Relaxed structures: Ga2AsSb

The amount of Sn in Ga2AsSb was varied, by putting it in place of one Sb atom in cells of 32 and 16 atoms. In each cell the atoms and the lattice relaxed.

Sn substituting for Sb in Ga2AsSb (P-4m2), 12.5% Sn, relaxed in PBEsol (VASP):
{"group": "I-42m", "cell": {"a": 11.771, "c": 11.803}, "sites": [["As", "16j", 0.0006, 0.2503, 0.7496], ["Ga", "8i", 0.1226, 0.1226, 0.8667], ["Ga", "8i", 0.1251, 0.1251, 0.3657], ["Ga", "16j", 0.1247, 0.3745, 0.1336], ["Sb", "2b", 0, 0, 0.5], ["Sb", "4c", 0, 0.5, 0], ["Sb", "8i", 0.2494, 0.2494, 0.9993], ["Sn", "2a", 0, 0, 0]]}

Sn substituting for Sb in Ga2AsSb (P-4m2), 25% Sn, relaxed in PBEsol (VASP):
{"group": "I-4m2", "cell": {"a": 8.295, "c": 11.875}, "sites": [["As", "8g", 0.2496, 0.2496, 0], ["Ga", "8i", 0, 0.2487, 0.6166], ["Ga", "8i", 0, 0.255, 0.1158], ["Sb", "2d", 0, 0.5, 0.75], ["Sb", "4e", 0, 0, 0.2477], ["Sn", "2c", 0, 0.5, 0.25]]}
